Relaxed structures from a DFT study of Si on Zr's site in ZrO2 (Pca21)

They can include metastable forms and reference structures, such as a clean host or a free molecule. Learned potentials proposed many of the starting structures, and made any amorphous part.

A periodic cell (O64SiZr31), relaxed in r2SCAN:
96
Lattice="10.5722 0 0 5.2861 -10.1442 0 5.2861 0 -10.1948" pbc="T T T"
Zr 15.992 -8.943 -10.165
Zr 18.696 -6.344 -10.155
Zr 13.371 -6.243 -10.166
Zr 10.747 -3.913 -10.188
Si 10.901 -8.781 -10.065
Zr 8.1 -1.261 -10.102
O 20.175 -9.814 -9.197
O 6.791 -0.106 -8.954
O 14.708 -9.991 -8.899
O 17.326 -5.258 -8.908
O 12.044 -5.233 -8.876
O 9.413 -4.901 -8.88
O 14.673 -4.861 -8.892
O 12.081 -0.138 -8.891
O 11.262 -7.961 -8.519
O 16.592 -7.919 -8.383
O 13.957 -7.258 -8.371
O 6.083 -2.816 -8.438
O 11.358 -2.829 -8.428
O 8.71 -2.226 -8.363
O 13.984 -2.114 -8.363
O 8.649 -7.222 -8.315
Zr 5.18 -1.1 -7.773
Zr 13.098 -8.951 -7.655
Zr 18.374 -8.914 -7.648
Zr 10.453 -6.264 -7.613
Zr 15.715 -6.24 -7.625
Zr 7.789 -3.913 -7.619
Zr 13.088 -3.836 -7.623
Zr 10.475 -1.183 -7.622
O 9.183 -9.945 -6.46
O 14.45 -9.955 -6.382
O 6.525 -0.179 -6.407
O 6.495 -5.242 -6.348
O 11.792 -5.22 -6.348
O 9.146 -4.902 -6.339
O 14.429 -4.881 -6.343
O 11.819 -0.176 -6.328
O 12.474 -7.915 -5.898
O 4.591 -2.17 -5.866
O 9.879 -2.195 -5.857
O 7.224 -7.946 -5.844
O 9.862 -7.278 -5.817
O 15.142 -7.279 -5.832
O 7.224 -2.882 -5.832
O 12.502 -2.848 -5.838
Zr 10.733 -8.984 -5.114
Zr 16.02 -8.965 -5.088
Zr 8.083 -6.268 -5.068
Zr 13.38 -6.258 -5.087
Zr 10.731 -3.863 -5.054
Zr 5.435 -3.845 -5.08
Zr 8.107 -1.188 -5.107
Zr 13.408 -1.167 -5.107
O 14.648 -9.956 -3.855
O 9.344 -9.958 -3.839
O 6.712 -5.257 -3.796
O 12.012 -5.265 -3.809
O 9.368 -4.928 -3.804
O 14.659 -4.912 -3.791
O 6.702 -0.206 -3.833
O 12.008 -0.211 -3.718
O 8.676 -2.257 -3.361
O 5.995 -7.919 -3.324
O 11.254 -7.947 -3.32
O 13.924 -7.282 -3.267
O 6.003 -2.871 -3.272
O 11.286 -2.893 -3.255
O 3.368 -2.248 -3.344
O 8.589 -7.281 -3.225
Zr 13.005 -8.972 -2.559
Zr 7.777 -3.888 -2.557
Zr 5.071 -1.196 -2.551
Zr 7.665 -8.941 -2.452
Zr 5.125 -6.295 -2.524
Zr 10.401 -6.276 -2.54
Zr 13.05 -3.908 -2.548
Zr 10.365 -1.144 -2.479
O 8.811 -0.107 -1.476
O 8.953 -10.065 -1.257
O 11.779 -5.271 -1.258
O 9.134 -4.904 -1.254
O 6.072 -9.963 -1.154
O 6.491 -5.302 -1.239
O 3.853 -5.015 -1.232
O 6.305 -0.157 -1.243
O 9.802 -7.312 -0.753
O 7.208 -2.89 -0.76
O 1.903 -2.822 -0.799
O 4.542 -2.278 -0.755
O 12.477 -7.955 -0.738
O 9.849 -2.244 -0.722
O 7.141 -7.976 -0.559
O 4.633 -7.555 -0.63
Zr 10.747 -3.899 -0.013
Zr 8.06 -1.206 -0.006

A periodic cell (O64SiZr31, charge +2), relaxed in r2SCAN:
96
Lattice="10.5722 0 0 5.2861 -10.1442 0 5.2861 0 -10.1948" pbc="T T T"
Zr 13.414 -6.173 -10.081
Zr 8.138 -1.241 -10.098
O 11.699 -8.083 -9.604
O 20.176 -9.8 -9.147
O 14.74 -9.998 -8.906
O 17.29 -5.258 -8.932
O 11.989 -5.241 -8.857
O 9.353 -4.86 -8.93
O 14.622 -4.878 -8.933
O 12.111 -0.121 -8.914
O 6.868 -0.357 -8.792
O 11.362 -2.834 -8.45
O 16.606 -7.906 -8.434
O 13.977 -7.269 -8.374
O 8.692 -7.235 -8.422
O 6.02 -2.903 -8.388
O 8.747 -2.253 -8.366
O 13.977 -2.108 -8.393
O 11.362 -7.951 -8.167
Zr 13.135 -9.026 -7.663
Zr 18.381 -8.893 -7.653
Zr 5.223 -1.121 -7.728
Zr 15.722 -6.253 -7.629
Zr 10.376 -6.135 -7.611
Zr 7.761 -3.882 -7.643
Zr 13.08 -3.824 -7.628
Zr 10.489 -1.203 -7.61
O 9.2 -9.947 -6.481
O 14.466 -9.967 -6.356
O 6.516 -5.25 -6.36
O 9.157 -4.87 -6.358
O 14.444 -4.875 -6.379
O 11.829 -0.159 -6.355
O 11.794 -5.213 -6.347
O 6.538 -0.189 -6.34
O 7.227 -7.942 -5.858
O 9.853 -7.264 -5.876
O 12.498 -2.842 -5.863
O 4.604 -2.181 -5.876
O 12.524 -7.956 -5.836
O 15.171 -7.268 -5.839
O 7.241 -2.88 -5.817
O 9.89 -2.185 -5.813
Zr 13.436 -1.183 -5.169
Zr 16.021 -8.956 -5.097
Zr 10.77 -8.94 -5.144
Zr 8.085 -6.258 -5.097
Zr 13.376 -6.25 -5.126
Zr 5.45 -3.864 -5.104
Zr 10.746 -3.871 -5.058
Zr 8.104 -1.185 -5.085
O 9.351 -9.951 -3.866
O 14.668 -9.963 -3.802
O 6.715 -5.261 -3.808
O 12.017 -5.258 -3.806
O 9.367 -4.917 -3.805
O 14.656 -4.894 -3.828
O 6.716 -0.186 -3.805
O 12.028 -0.243 -3.787
O 3.388 -2.227 -3.355
O 6.069 -7.938 -3.301
O 11.265 -7.938 -3.318
O 8.632 -7.293 -3.31
O 13.941 -7.289 -3.346
O 6.028 -2.886 -3.266
O 11.3 -2.878 -3.264
O 8.681 -2.205 -3.26
Zr 7.814 -9.024 -2.668
Zr 13.015 -8.93 -2.583
Zr 5.115 -6.291 -2.6
Zr 7.787 -3.908 -2.563
Zr 13.076 -3.891 -2.567
Zr 5.113 -1.214 -2.564
Zr 10.396 -6.27 -2.537
Zr 10.416 -1.178 -2.535
O 9.009 -10.03 -1.281
O 14.342 -9.949 -1.267
O 11.773 -5.241 -1.262
O 3.875 -4.995 -1.272
O 6.434 -0.194 -1.254
O 6.242 -9.821 -1.214
O 6.534 -5.424 -1.228
O 9.168 -4.887 -1.246
O 4.488 -7.551 -0.852
O 12.372 -7.879 -0.81
O 9.568 -7.414 -0.808
O 1.904 -2.792 -0.803
O 4.583 -2.266 -0.771
O 7.245 -2.944 -0.739
O 9.887 -2.143 -0.724
Si 5.029 -9.041 -0.303
Zr 10.729 -8.961 -0.002
Zr 13.356 -6.281 -0.004
Zr 5.464 -3.924 -0.022
Zr 10.753 -3.859 -0.02
Zr 8.063 -1.227 -0.008

A periodic cell (O64SiZr31, charge -2), relaxed in r2SCAN:
96
Lattice="10.5722 0 0 5.2861 -10.1442 0 5.2861 0 -10.1948" pbc="T T T"
Si 10.876 -8.468 -10.173
Zr 18.677 -6.252 -10.174
Zr 13.396 -6.227 -10.182
Zr 16.036 -3.887 -10.174
Zr 13.383 -1.156 -10.177
O 14.622 -9.95 -8.924
O 17.294 -5.281 -8.892
O 12.007 -5.241 -8.907
O 9.361 -4.861 -8.897
O 14.657 -4.917 -8.902
O 11.921 -0.21 -8.937
O 19.766 -10.022 -8.833
O 6.759 -0.267 -8.839
O 11.313 -7.877 -8.497
O 16.574 -7.961 -8.357
O 13.945 -7.28 -8.374
O 11.291 -2.881 -8.372
O 13.953 -2.274 -8.385
O 8.638 -7.238 -8.329
O 5.99 -2.9 -8.338
O 8.662 -2.213 -8.335
Zr 13.021 -8.988 -7.68
Zr 18.349 -8.994 -7.682
Zr 10.395 -1.183 -7.673
Zr 5.113 -1.127 -7.707
Zr 15.699 -6.276 -7.632
Zr 10.393 -6.236 -7.637
Zr 7.755 -3.879 -7.639
Zr 13.055 -3.89 -7.631
O 14.435 -9.951 -6.389
O 14.418 -4.896 -6.353
O 11.807 -0.197 -6.402
O 9.159 -9.931 -6.323
O 6.487 -5.258 -6.344
O 11.77 -5.255 -6.341
O 9.133 -4.878 -6.344
O 6.486 -0.165 -6.347
O 7.221 -7.951 -5.812
O 12.489 -7.94 -5.838
O 9.872 -7.259 -5.82
O 15.141 -7.258 -5.798
O 7.221 -2.877 -5.806
O 12.507 -2.883 -5.804
O 4.576 -2.184 -5.833
O 9.879 -2.179 -5.823
Zr 10.726 -8.963 -5.08
Zr 16.032 -8.972 -5.123
Zr 8.088 -6.273 -5.081
Zr 13.372 -6.262 -5.076
Zr 5.439 -3.868 -5.098
Zr 10.726 -3.866 -5.066
Zr 8.105 -1.178 -5.101
Zr 13.387 -1.181 -5.1
O 14.645 -9.935 -3.854
O 11.985 -0.151 -3.889
O 9.345 -9.968 -3.793
O 12.004 -5.254 -3.801
O 6.721 -5.249 -3.806
O 9.363 -4.904 -3.807
O 14.647 -4.881 -3.813
O 6.71 -0.2 -3.813
O 11.279 -7.952 -3.268
O 5.988 -7.945 -3.261
O 8.638 -7.281 -3.258
O 5.989 -2.877 -3.267
O 3.352 -2.202 -3.283
O 8.66 -2.226 -3.337
O 13.927 -7.249 -3.222
O 11.273 -2.88 -3.24
Zr 7.726 -9.015 -2.522
Zr 13.059 -8.988 -2.54
Zr 10.404 -6.262 -2.542
Zr 5.145 -6.241 -2.545
Zr 7.778 -3.866 -2.548
Zr 13.043 -3.877 -2.522
Zr 5.119 -1.178 -2.53
Zr 10.414 -1.133 -2.482
O 1.46 -0.446 -1.431
O 8.97 -0.02 -1.41
O 11.791 -5.287 -1.258
O 6.533 -5.239 -1.268
O 3.867 -4.864 -1.272
O 9.153 -4.87 -1.263
O 6.443 -0.157 -1.265
O 9.184 -9.898 -1.249
O 12.558 -7.967 -0.693
O 7.198 -7.941 -0.689
O 9.872 -7.238 -0.715
O 7.21 -2.866 -0.741
O 4.571 -2.182 -0.722
O 9.891 -2.215 -0.702
O 4.703 -7.086 -0.592
O 1.978 -2.974 -0.638
Zr 10.72 -8.957 -0.001
Zr 5.455 -3.877 -0.004
Zr 2.77 -1.159 -0.006

A periodic cell (O64SiZr31, charge -1, atomic moments summing to 0.6 μB), relaxed in r2SCAN:
96
Lattice="10.5722 0 0 5.2861 -10.1442 0 5.2861 0 -10.1948" pbc="T T T"
Zr 18.656 -6.271 -10.157
Zr 13.406 -6.218 -10.171
Zr 16.036 -3.884 -10.184
Si 10.937 -8.425 -10.067
O 14.634 -9.955 -8.927
O 19.837 -9.94 -8.904
O 17.286 -5.269 -8.892
O 12.003 -5.248 -8.896
O 9.357 -4.856 -8.896
O 14.646 -4.904 -8.905
O 6.741 -0.188 -8.888
O 11.953 -0.201 -8.939
O 11.262 -7.897 -8.481
O 16.569 -7.953 -8.368
O 13.923 -7.271 -8.363
O 5.993 -2.872 -8.36
O 11.288 -2.884 -8.376
O 13.939 -2.212 -8.375
O 8.623 -7.214 -8.307
O 8.644 -2.189 -8.338
Zr 13.06 -8.992 -7.661
Zr 18.357 -8.982 -7.689
Zr 10.408 -1.187 -7.672
Zr 5.116 -1.105 -7.727
Zr 15.699 -6.27 -7.625
Zr 10.382 -6.196 -7.609
Zr 7.75 -3.864 -7.64
Zr 13.058 -3.87 -7.63
O 14.443 -9.952 -6.391
O 9.166 -9.933 -6.358
O 14.414 -4.892 -6.352
O 6.501 -0.17 -6.369
O 11.811 -0.192 -6.405
O 6.485 -5.254 -6.345
O 11.769 -5.239 -6.336
O 9.13 -4.876 -6.344
O 12.489 -7.935 -5.854
O 7.224 -7.954 -5.813
O 9.87 -7.253 -5.808
O 15.145 -7.262 -5.799
O 7.222 -2.884 -5.804
O 12.507 -2.877 -5.811
O 4.583 -2.181 -5.844
O 9.881 -2.182 -5.827
Zr 10.734 -8.962 -5.092
Zr 16.038 -8.976 -5.123
Zr 8.083 -6.276 -5.077
Zr 13.371 -6.26 -5.079
Zr 5.434 -3.866 -5.098
Zr 10.731 -3.86 -5.051
Zr 8.107 -1.186 -5.103
Zr 13.398 -1.183 -5.116
O 14.647 -9.948 -3.859
O 11.995 -0.167 -3.884
O 9.347 -9.966 -3.809
O 6.711 -5.264 -3.798
O 12.01 -5.258 -3.795
O 9.362 -4.91 -3.803
O 14.654 -4.891 -3.806
O 6.712 -0.201 -3.824
O 5.992 -7.965 -3.252
O 11.28 -7.955 -3.277
O 5.993 -2.886 -3.265
O 3.355 -2.208 -3.289
O 8.658 -2.23 -3.329
O 8.622 -7.28 -3.236
O 13.934 -7.259 -3.232
O 11.285 -2.888 -3.233
Zr 5.144 -6.258 -2.551
Zr 7.732 -9.029 -2.538
Zr 13.067 -8.99 -2.549
Zr 10.405 -6.271 -2.542
Zr 7.776 -3.873 -2.545
Zr 13.055 -3.889 -2.52
Zr 5.119 -1.187 -2.543
Zr 10.419 -1.137 -2.499
O 14.312 -10.108 -1.392
O 1.396 -0.379 -1.392
O 9.175 -9.921 -1.259
O 6.521 -5.278 -1.252
O 11.783 -5.29 -1.251
O 3.872 -4.938 -1.257
O 9.15 -4.876 -1.257
O 6.461 -0.173 -1.275
O 12.529 -7.964 -0.705
O 9.836 -7.26 -0.713
O 1.978 -2.962 -0.659
O 7.216 -2.875 -0.736
O 4.563 -2.2 -0.736
O 9.882 -2.212 -0.712
O 7.146 -7.991 -0.624
O 4.666 -7.253 -0.579
Zr 10.728 -8.968 -0.009
Zr 5.457 -3.878 -0.005
Zr 2.765 -1.157 -0.013
Zr 8.114 -1.145 -0.003

A periodic cell (O64SiZr31, charge +1, atomic moments summing to 0.9 μB), relaxed in r2SCAN:
96
Lattice="10.5722 0 0 5.2861 -10.1442 0 5.2861 0 -10.1948" pbc="T T T"
Zr 16.009 -8.947 -10.176
Zr 13.385 -6.208 -10.165
Zr 8.091 -1.238 -10.154
Zr 18.608 -6.263 -10.112
Si 11.009 -8.992 -9.929
O 20.195 -9.875 -9.181
O 6.784 -0.029 -8.981
O 14.713 -9.973 -8.91
O 12.024 -5.237 -8.885
O 17.305 -5.222 -8.895
O 9.391 -4.889 -8.894
O 14.656 -4.862 -8.903
O 12.086 -0.126 -8.904
O 11.259 -7.986 -8.448
O 16.6 -7.891 -8.411
O 13.941 -7.245 -8.374
O 6.068 -2.8 -8.444
O 11.333 -2.833 -8.442
O 8.672 -2.182 -8.379
O 13.963 -2.123 -8.364
O 8.658 -7.227 -8.349
Zr 5.161 -1.134 -7.726
Zr 13.119 -8.921 -7.617
Zr 18.367 -8.905 -7.65
Zr 10.444 -6.269 -7.62
Zr 15.703 -6.238 -7.62
Zr 7.796 -3.876 -7.612
Zr 13.066 -3.838 -7.624
Zr 10.466 -1.178 -7.639
O 9.17 -9.942 -6.453
O 14.458 -9.956 -6.379
O 6.489 -5.233 -6.355
O 6.53 -0.18 -6.412
O 11.784 -5.228 -6.347
O 9.139 -4.903 -6.349
O 14.421 -4.875 -6.35
O 11.811 -0.173 -6.345
O 7.212 -7.938 -5.863
O 12.485 -7.924 -5.855
O 4.579 -2.167 -5.868
O 9.862 -2.21 -5.881
O 9.856 -7.277 -5.817
O 15.132 -7.279 -5.844
O 7.211 -2.874 -5.836
O 12.49 -2.849 -5.843
Zr 10.731 -8.981 -5.116
Zr 16.018 -8.965 -5.099
Zr 8.084 -6.268 -5.083
Zr 13.375 -6.246 -5.083
Zr 10.725 -3.867 -5.058
Zr 5.431 -3.848 -5.095
Zr 8.108 -1.185 -5.111
Zr 13.39 -1.167 -5.116
O 14.647 -9.959 -3.86
O 9.331 -9.953 -3.838
O 6.702 -5.258 -3.808
O 12.009 -5.268 -3.799
O 9.36 -4.931 -3.812
O 14.655 -4.898 -3.803
O 6.696 -0.211 -3.841
O 12.001 -0.211 -3.744
O 8.675 -2.259 -3.37
O 11.261 -7.954 -3.305
O 6.012 -7.931 -3.33
O 13.956 -7.285 -3.266
O 5.999 -2.874 -3.279
O 11.287 -2.897 -3.255
O 3.36 -2.24 -3.339
O 8.592 -7.285 -3.234
Zr 13.025 -8.979 -2.575
Zr 5.153 -6.271 -2.596
Zr 7.777 -3.881 -2.565
Zr 5.081 -1.193 -2.56
Zr 7.685 -8.966 -2.498
Zr 10.394 -6.282 -2.547
Zr 13.048 -3.907 -2.547
Zr 10.372 -1.149 -2.491
O 8.861 -0.076 -1.464
O 8.991 -10.023 -1.256
O 9.13 -4.896 -1.262
O 6.338 -0.157 -1.253
O 6.488 -5.32 -1.247
O 11.763 -5.276 -1.244
O 3.862 -5.084 -1.239
O 6.202 -10.104 -1.13
O 1.914 -2.854 -0.784
O 7.2 -2.893 -0.766
O 4.526 -2.276 -0.774
O 12.579 -7.947 -0.734
O 9.789 -7.316 -0.748
O 9.837 -2.247 -0.739
O 7.079 -7.971 -0.55
O 4.816 -7.742 -0.627
Zr 5.455 -3.912 -0.005
Zr 10.729 -3.883 -0.019
Zr 8.067 -1.2 -0.021

A periodic cell (O64SiZr31, charge +3, atomic moments summing to 0.9 μB), relaxed in r2SCAN:
96
Lattice="10.5722 0 0 5.2861 -10.1442 0 5.2861 0 -10.1948" pbc="T T T"
Zr 18.609 -6.262 -10.167
Zr 13.328 -1.249 -10.191
Zr 13.434 -6.128 -10.099
Zr 8.135 -1.232 -10.088
O 11.536 -8.027 -9.632
O 20.164 -9.841 -9.162
O 14.766 -9.997 -8.89
O 11.982 -5.25 -8.857
O 17.282 -5.236 -8.923
O 14.631 -4.87 -8.928
O 9.337 -4.84 -8.92
O 12.114 -0.115 -8.911
O 6.886 -0.249 -8.812
O 16.614 -7.884 -8.45
O 11.36 -2.836 -8.463
O 13.946 -7.291 -8.419
O 8.706 -7.235 -8.423
O 6.044 -2.852 -8.414
O 13.979 -2.117 -8.393
O 8.736 -2.225 -8.348
O 11.318 -7.958 -8.24
Zr 5.225 -1.104 -7.733
Zr 13.183 -9.029 -7.606
Zr 18.377 -8.888 -7.648
Zr 15.712 -6.253 -7.621
Zr 10.365 -6.099 -7.596
Zr 7.757 -3.865 -7.636
Zr 13.075 -3.826 -7.626
Zr 10.506 -1.212 -7.605
O 9.204 -9.939 -6.486
O 6.502 -5.246 -6.366
O 9.152 -4.863 -6.356
O 14.43 -4.886 -6.375
O 11.833 -0.152 -6.351
O 14.482 -9.981 -6.339
O 11.792 -5.211 -6.334
O 6.549 -0.187 -6.348
O 7.212 -7.934 -5.864
O 12.504 -7.945 -5.863
O 9.846 -7.26 -5.887
O 15.146 -7.291 -5.855
O 12.493 -2.836 -5.872
O 4.603 -2.177 -5.894
O 7.233 -2.885 -5.812
O 9.889 -2.19 -5.808
Zr 10.751 -8.945 -5.154
Zr 13.435 -1.182 -5.173
Zr 16.025 -8.963 -5.081
Zr 8.082 -6.258 -5.097
Zr 13.369 -6.247 -5.113
Zr 5.439 -3.857 -5.108
Zr 8.106 -1.202 -5.08
Zr 10.746 -3.866 -5.05
O 9.346 -9.952 -3.866
O 14.655 -9.97 -3.801
O 6.706 -5.264 -3.815
O 12.023 -5.26 -3.794
O 9.365 -4.92 -3.808
O 14.655 -4.901 -3.829
O 6.697 -0.198 -3.819
O 12.028 -0.246 -3.783
O 3.39 -2.238 -3.369
O 6.073 -7.943 -3.295
O 11.27 -7.935 -3.335
O 8.636 -7.296 -3.317
O 13.964 -7.3 -3.315
O 6.023 -2.893 -3.264
O 11.306 -2.891 -3.26
O 8.678 -2.214 -3.265
Zr 7.819 -9.026 -2.668
Zr 12.989 -8.943 -2.607
Zr 5.143 -6.272 -2.622
Zr 7.786 -3.912 -2.573
Zr 13.084 -3.893 -2.555
Zr 5.1 -1.222 -2.562
Zr 10.418 -1.197 -2.557
Zr 10.399 -6.265 -2.545
O 9.002 -10.026 -1.269
O 14.322 -9.96 -1.284
O 11.773 -5.24 -1.252
O 3.881 -5.033 -1.265
O 9.183 -4.867 -1.253
O 6.426 -0.193 -1.259
O 6.228 -9.859 -1.201
O 6.542 -5.442 -1.233
O 12.412 -7.885 -0.812
O 4.554 -7.606 -0.802
O 9.577 -7.4 -0.817
O 1.908 -2.789 -0.803
O 4.574 -2.276 -0.772
O 7.238 -2.961 -0.744
O 9.877 -2.133 -0.732
Si 4.974 -9.16 -0.341
Zr 10.728 -8.957 -0.002
Zr 5.46 -3.935 -0.022
Zr 10.758 -3.838 -0.028

A periodic cell (O64SiZr31, charge +4), relaxed in r2SCAN:
96
Lattice="10.5722 0 0 5.2861 -10.1442 0 5.2861 0 -10.1948" pbc="T T T"
Zr 16.096 -9.091 -10.154
Zr 10.688 -3.911 -10.171
Zr 13.361 -1.25 -10.177
Zr 8.126 -1.203 -10.173
Zr 18.613 -6.303 -10.112
Zr 13.349 -5.993 -10.046
O 11.635 -8.777 -9.158
O 20.08 -9.953 -9.114
O 14.713 -9.949 -8.879
O 17.273 -5.221 -8.892
O 9.283 -4.827 -8.863
O 14.628 -4.789 -8.872
O 12.061 -0.145 -8.881
O 11.904 -5.291 -8.794
O 6.778 -0.037 -8.809
O 16.623 -7.86 -8.473
O 8.786 -7.305 -8.399
O 13.905 -7.182 -8.386
O 11.268 -2.867 -8.382
O 6.034 -2.764 -8.443
O 8.614 -2.119 -8.368
O 13.901 -2.117 -8.312
Zr 18.327 -8.891 -7.605
Zr 15.692 -6.231 -7.613
Zr 7.714 -3.822 -7.625
Zr 13.023 -3.812 -7.553
Zr 5.109 -1.157 -7.62
Zr 10.439 -1.2 -7.587
Zr 13.246 -8.888 -7.519
Zr 10.298 -6.081 -7.51
O 9.139 -9.932 -6.423
O 6.511 -0.127 -6.354
O 14.445 -9.98 -6.307
O 6.45 -5.219 -6.334
O 11.738 -5.17 -6.282
O 9.104 -4.864 -6.343
O 14.39 -4.889 -6.315
O 11.778 -0.143 -6.325
O 12.359 -7.807 -6.016
O 17.717 -7.899 -5.872
O 15.04 -7.362 -5.921
O 9.783 -7.271 -5.893
O 7.176 -2.86 -5.813
O 12.457 -2.815 -5.819
O 4.558 -2.183 -5.838
O 9.823 -2.195 -5.823
Zr 10.713 -8.931 -5.12
Zr 8.04 -6.253 -5.063
Zr 13.357 -6.238 -5.072
Zr 8.058 -1.199 -5.059
Zr 13.378 -1.167 -5.107
Zr 16.003 -8.956 -5.045
Zr 5.411 -3.874 -5.044
Zr 10.716 -3.815 -5.017
O 9.336 -9.959 -3.846
O 14.636 -9.975 -3.784
O 6.698 -5.276 -3.76
O 12.011 -5.245 -3.772
O 9.341 -4.891 -3.808
O 14.65 -4.925 -3.762
O 6.676 -0.173 -3.808
O 11.996 -0.242 -3.753
O 11.334 -7.895 -3.369
O 8.725 -7.32 -3.385
O 6.097 -7.937 -3.282
O 13.989 -7.333 -3.328
O 3.38 -2.241 -3.325
O 8.655 -2.208 -3.255
O 6.021 -2.894 -3.24
O 11.294 -2.89 -3.222
Zr 7.838 -8.988 -2.634
Zr 13.02 -8.96 -2.578
Zr 10.434 -6.209 -2.617
Zr 5.104 -1.214 -2.571
Zr 5.141 -6.317 -2.517
Zr 7.764 -3.894 -2.524
Zr 13.085 -3.904 -2.513
Zr 10.408 -1.181 -2.521
O 9.122 -10.065 -1.293
O 9.178 -4.897 -1.254
O 14.376 -9.934 -1.249
O 6.485 -5.337 -1.191
O 11.755 -5.271 -1.231
O 3.84 -5.067 -1.205
O 6.505 -0.269 -1.245
O 6.283 -9.998 -1.133
O 8.189 -7.773 -0.859
O 12.397 -7.91 -0.797
O 9.644 -7.441 -0.817
O 1.903 -2.799 -0.775
O 4.527 -2.272 -0.751
O 4.745 -7.595 -0.656
O 9.841 -2.176 -0.728
O 7.231 -2.988 -0.647
Si 5.044 -9.175 -0.23
Zr 10.748 -3.854 -0.022

A periodic cell (O64SiZr31, charge +2), relaxed in r2SCAN:
96
Lattice="10.5722 0 0 5.2861 -10.1442 0 5.2861 0 -10.1948" pbc="T T T"
Zr 18.633 -6.312 -10.162
Zr 10.692 -3.901 -10.164
Zr 16.057 -9.081 -10.125
Si 10.558 -8.817 -10.082
Zr 8.091 -1.241 -10.094
Zr 13.323 -6.038 -10
O 20.125 -9.812 -9.14
O 14.684 -9.999 -8.888
O 11.383 -7.912 -8.896
O 17.301 -5.269 -8.904
O 9.384 -4.941 -8.892
O 14.648 -4.833 -8.875
O 12.071 -0.136 -8.876
O 11.99 -5.162 -8.785
O 6.819 -0.295 -8.787
O 16.585 -7.917 -8.413
O 8.683 -7.282 -8.381
O 13.95 -7.235 -8.362
O 6.029 -2.886 -8.387
O 11.343 -2.794 -8.418
O 8.725 -2.277 -8.394
O 13.963 -2.092 -8.347
Zr 13.065 -8.975 -7.675
Zr 5.187 -1.154 -7.695
Zr 18.35 -8.906 -7.604
Zr 10.435 -6.269 -7.619
Zr 15.698 -6.26 -7.604
Zr 7.767 -3.907 -7.616
Zr 13.067 -3.771 -7.556
Zr 10.433 -1.199 -7.578
O 9.152 -9.962 -6.442
O 14.395 -9.948 -6.362
O 9.14 -4.915 -6.362
O 6.476 -5.245 -6.334
O 11.75 -5.196 -6.32
O 14.402 -4.885 -6.336
O 11.776 -0.163 -6.304
O 6.486 -0.146 -6.332
O 12.378 -7.843 -6.036
O 9.807 -7.307 -5.915
O 4.558 -2.195 -5.854
O 7.177 -7.934 -5.847
O 15.105 -7.285 -5.83
O 7.203 -2.869 -5.824
O 12.457 -2.825 -5.812
O 9.831 -2.188 -5.831
Zr 15.983 -8.95 -5.064
Zr 10.712 -8.948 -5.108
Zr 8.061 -6.257 -5.094
Zr 13.342 -6.255 -5.112
Zr 5.421 -3.867 -5.067
Zr 10.702 -3.846 -5.051
Zr 8.068 -1.179 -5.073
Zr 13.384 -1.163 -5.106
O 9.316 -9.955 -3.845
O 14.634 -9.96 -3.82
O 6.7 -5.272 -3.771
O 11.987 -5.251 -3.8
O 9.336 -4.902 -3.817
O 14.631 -4.91 -3.795
O 6.683 -0.182 -3.791
O 11.975 -0.25 -3.694
O 11.291 -7.902 -3.368
O 8.692 -7.313 -3.369
O 3.367 -2.248 -3.35
O 6.057 -7.913 -3.3
O 13.931 -7.311 -3.327
O 6.01 -2.89 -3.257
O 8.671 -2.228 -3.287
O 11.255 -2.888 -3.227
Zr 7.781 -8.977 -2.606
Zr 5.095 -6.29 -2.554
Zr 10.414 -6.219 -2.622
Zr 5.068 -1.218 -2.551
Zr 13.014 -8.963 -2.544
Zr 7.762 -3.897 -2.541
Zr 13.038 -3.885 -2.543
Zr 10.354 -1.132 -2.463
O 8.883 -0.018 -1.386
O 9.008 -10.125 -1.3
O 6.45 -5.375 -1.171
O 11.738 -5.276 -1.246
O 3.812 -5.017 -1.239
O 9.142 -4.927 -1.244
O 6.376 -0.248 -1.213
O 6.204 -9.681 -1.023
O 12.323 -7.903 -0.786
O 8.18 -7.817 -0.816
O 9.633 -7.458 -0.821
O 1.876 -2.795 -0.794
O 4.536 -2.297 -0.77
O 4.52 -7.578 -0.73
O 7.228 -2.965 -0.711
O 9.866 -2.191 -0.688
Zr 10.746 -3.88 -0.003
Zr 8.051 -1.242 -0.003
